Relaxed structures: Ba2Ca5

Films of Ba2Ca5 with (100) faces were cut to different thicknesses. Each has the bulk's composition, and bare surfaces. Indices refer to the conventional cell of the ordered crystal (C2/m). On the cubic axes of the simpler crystal in which Ca and Ba aren't told apart, (100) is of the type {221}. The in-plane lattice was held at the bulk's, and all atoms relaxed.

The (100) surface of Ba2Ca5 (C2/m), 6.6 Å film, relaxed in PBEsol (Quantum ESPRESSO):
7
Lattice="3.9822 0 0 0 12.069 0 0 0 18.5379" pbc="T T F"
Ca 0 0.9 6.664
Ba 1.991 4.457 7.439
Ca 0 8.326 8.232
Ca 1.991 11.376 9.269
Ca 0 2.357 10.306
Ba 1.991 6.225 11.099
Ca 0 9.783 11.874

The (100) surface of Ba2Ca5 (C2/m), 13.1 Å film, relaxed in PBEsol (Quantum ESPRESSO):
14
Lattice="3.9822 0 0 0 12.069 0 0 0 25.1088" pbc="T T F"
Ca 0 0.679 6.809
Ba 1.991 4.429 7.196
Ca 0 8.361 8.123
Ca 1.991 11.276 9.55
Ca 0 2.429 10.219
Ba 1.991 6.084 10.948
Ca 0 9.422 12.084
Ca 1.991 0.567 13.024
Ba 0 3.905 14.161
Ca 1.991 7.561 14.89
Ca 0 10.782 15.558
Ca 1.991 1.628 16.986
Ba 0 5.56 17.913
Ca 1.991 9.31 18.3

The (100) surface of Ba2Ca5 (C2/m), 19.7 Å film, relaxed in PBEsol (Quantum ESPRESSO):
21
Lattice="3.9822 0 0 0 12.069 0 0 0 31.6797" pbc="T T F"
Ca 0 0.583 6.872
Ba 1.991 4.384 7.167
Ca 0 8.402 7.989
Ca 1.991 11.187 9.637
Ca 0 2.389 10.21
Ba 1.991 6.191 10.815
Ca 0 9.402 12.223
Ca 1.991 0.505 13.117
Ba 0 3.983 13.887
Ca 1.991 7.484 14.884
Ca 0 10.683 15.84
Ca 1.991 1.812 16.795
Ba 0 5.313 17.793
Ca 1.991 8.791 18.563
Ca 0 11.963 19.457
Ba 1.991 3.105 20.865
Ca 0 6.907 21.47
Ca 1.991 10.178 22.043
Ca 0 0.894 23.691
Ba 1.991 4.913 24.512
Ca 0 8.713 24.808
